Relaxed structures: BaMgAuZn

Films of BaMgAuZn with (11-20) faces were cut to different thicknesses. Each has the bulk's composition, and bare surfaces. The in-plane lattice was held at the bulk's, and all atoms relaxed.

BaMgAuZn (R3m), relaxed in r2SCAN+SOC:
{"group": "R3m", "cell": {"a": 4.687, "c": 17.205}, "sites": [["Au", "3a", 0, 0, 0.8101], ["Ba", "3a", 0, 0, 0.0005], ["Mg", "3a", 0, 0, 0.4924], ["Zn", "3a", 0, 0, 0.1923]]}

The (11-20) surface of BaMgAuZn (R3m), 4.7 Å film, relaxed in r2SCAN:
8
Lattice="7.8881 -0.082 0 -2.217 5.9318 0 0 0 15.3396" pbc="T T F"
Ba 2.712 2.563 6.217
Mg -1.413 3.939 6.156
Zn 5.342 0.089 6.766
Au 0.699 5.206 7.212
Au 5.751 2.199 8.127
Zn 0.289 3.096 8.574
Ba 5.548 5.488 9.122
Mg 3.64 0.933 9.183

The (11-20) surface of BaMgAuZn (R3m), 4.7 Å film, relaxed in PBEsol:
8
Lattice="7.7607 0.002 0 -2.1193 5.8173 0 0 0 15.3396" pbc="T T F"
Ba 2.709 2.495 6.159
Mg -1.467 4.065 6.194
Zn 5.341 0.013 6.822
Au 0.764 5.12 7.281
Au 5.704 2.212 8.058
Zn 0.401 2.92 8.518
Mg 3.473 1.157 9.146
Ba 5.529 5.405 9.181

The (11-20) surface of BaMgAuZn (R3m), 4.7 Å film, relaxed in r2SCAN+SOC:
8
Lattice="7.8823 -0.1048 0 -2.2325 5.9326 0 0 0 15.3396" pbc="T T F"
Ba 2.696 2.536 6.216
Mg -1.413 3.968 6.158
Zn 5.33 0.062 6.77
Au 0.688 5.199 7.243
Au 5.745 2.18 8.096
Zn 0.272 3.08 8.57
Ba 5.521 5.45 9.123
Mg 3.644 0.949 9.181

The (11-20) surface of BaMgAuZn (R3m), 7.0 Å film, relaxed in r2SCAN:
12
Lattice="7.8881 -0.082 0 -2.217 5.9318 0 0 0 17.6792" pbc="T T F"
Ba 2.77 2.858 6.377
Zn 5.191 0.592 6.509
Mg 6.679 3.001 6.502
Au 0.559 5.183 6.674
Mg 3.878 0.149 8.84
Au 5.405 2.365 8.84
Zn 0.306 3.516 8.84
Ba -2.193 5.93 8.84
Au 0.559 5.183 11.005
Zn 5.191 0.592 11.17
Mg 6.679 3.001 11.177
Ba 2.77 2.858 11.303

The (11-20) surface of BaMgAuZn (R3m), 7.0 Å film, relaxed in PBEsol:
12
Lattice="7.7607 0.002 0 -2.1193 5.8173 0 0 0 17.6792" pbc="T T F"
Zn 5.146 0.59 6.473
Ba 2.754 2.818 6.466
Mg 6.569 3.06 6.483
Au 0.584 5.14 6.677
Ba 0.023 0.038 8.84
Mg 3.916 0.108 8.84
Au 5.323 2.427 8.84
Zn 0.309 3.473 8.84
Au 0.584 5.14 11.002
Zn 5.146 0.59 11.206
Ba 2.754 2.818 11.213
Mg 6.569 3.06 11.197

The (11-20) surface of BaMgAuZn (R3m), 7.0 Å film, relaxed in r2SCAN+SOC:
12
Lattice="7.8823 -0.1048 0 -2.2325 5.9326 0 0 0 17.6792" pbc="T T F"
Ba 2.766 2.828 6.349
Zn 5.179 0.565 6.512
Mg 6.668 2.981 6.503
Au 0.575 5.156 6.683
Mg 3.816 0.214 8.84
Au 5.412 2.353 8.84
Zn 0.288 3.534 8.84
Ba -2.225 5.923 8.84
Au 0.575 5.156 10.996
Zn 5.179 0.565 11.167
Mg 6.668 2.981 11.176
Ba 2.766 2.828 11.33

The (11-20) surface of BaMgAuZn (R3m), 9.4 Å film, relaxed in r2SCAN:
16
Lattice="7.8881 -0.082 0 -2.217 5.9318 0 0 0 20.0188" pbc="T T F"
Ba 2.775 2.855 6.339
Mg 6.693 3.026 6.412
Zn 5.115 0.585 6.578
Au 0.593 5.207 6.722
Au 5.444 2.288 8.719
Ba 0.018 0.009 8.772
Zn 0.287 3.526 8.76
Mg 3.86 0.083 9.015
Mg 6.696 3.008 11.004
Ba 2.853 2.934 11.247
Zn 5.34 0.52 11.258
Au 0.391 5.295 11.3
Au 5.646 2.2 13.297
Zn 0.063 3.592 13.441
Mg 3.858 0.101 13.607
Ba 5.61 5.78 13.68

The (11-20) surface of BaMgAuZn (R3m), 9.4 Å film, relaxed in PBEsol:
16
Lattice="7.7607 0.002 0 -2.1193 5.8173 0 0 0 20.0188" pbc="T T F"
Ba 2.769 2.831 6.424
Mg 6.604 3.069 6.394
Zn 5.076 0.589 6.577
Au 0.618 5.153 6.72
Au 5.377 2.326 8.717
Ba 0.014 0.012 8.779
Zn 0.316 3.467 8.769
Mg 3.798 0.121 9.01
Mg 6.619 3.031 11.008
Ba 2.835 2.921 11.24
Zn 5.256 0.559 11.25
Au 0.437 5.234 11.302
Au 5.558 2.245 13.298
Zn 0.136 3.497 13.442
Mg 3.783 0.16 13.625
Ba 5.59 5.741 13.594

The (11-20) surface of BaMgAuZn (R3m), 9.4 Å film, relaxed in r2SCAN+SOC:
16
Lattice="7.8823 -0.1048 0 -2.2325 5.9326 0 0 0 20.0188" pbc="T T F"
Ba 2.76 2.826 6.334
Mg 6.68 3.018 6.422
Zn 5.106 0.57 6.598
Au 0.595 5.188 6.736
Au 5.438 2.268 8.715
Ba 0.019 0.007 8.776
Zn 0.275 3.528 8.766
Mg 3.842 0.086 9.025
Mg 6.667 3 10.994
Ba 2.844 2.921 11.242
Zn 5.333 0.509 11.253
Au 0.381 5.286 11.304
Au 5.652 2.17 13.282
Zn 0.049 3.589 13.42
Mg 3.855 0.104 13.596
Ba 5.584 5.74 13.685
